Computed properties of NaGaOS (P3m1)

NaGaOS was built from AgInOS (P3m1; itself made from ZnO by substitution) by replacing In by Ga, then replacing Ag by Na.

VASP relaxed the cell in PBEsol, with PBE PAW potentials (O, Na_pv, S, Ga_d), a 520 eV cutoff, Gaussian smearing of 0.1 eV. A copy was also relaxed with the machine-learned potential SevenNet-l3i5.

Computing times, on virtual CPUs of a shared server
Method | k-points | One run
PBEsol (VASP) | 13×13×6 | 2.1 min on 1 CPU
SevenNet-l3i5 | n/a | under 1 s on 1 CPU
One run is the wall time to compute the 4-atom cell from scratch, at fixed geometry with those k-points, plus any analysis of its bands, orbitals and charges, which differs between methods.

The density of states is a broadened average over interpolated bands, and can be 20% or more from the value at the Fermi level itself. In a related crystal, the mean Fermi velocity still moved on a denser k-mesh. The formation energy's elemental references include the S8 molecule. The Fermi velocity is from interpolated bands, which at times puts it 10 to 20% too low.

The crystal is trigonal (P3m1). Its primitive cell in extended XYZ format, in Å:
4
Lattice="3.3721 0 0 -1.686 2.9203 0 0 0 6.868" pbc="T T T"
O 1.686 0.973 2.72
S 0 0 5.556
Na 1.686 0.973 0.424
Ga 0 0 3.391

Method | Formation energy (eV/atom) | Volume per atom (Å³) | Density of states at E_F (states/eV per atom) | Mean Fermi velocity (10⁵ m/s)
PBEsol | −0.941 | 16.91 | 0.31 | 3.2
SevenNet-l3i5 | −0.921 | 17.76 | n/a | n/a

It has no band gap in PBEsol, and the states at the Fermi level are mainly S p.

At 0 K, SevenNet-l3i5 finds it unstable, with imaginary vibration at the zone centre (down to 38i cm⁻¹).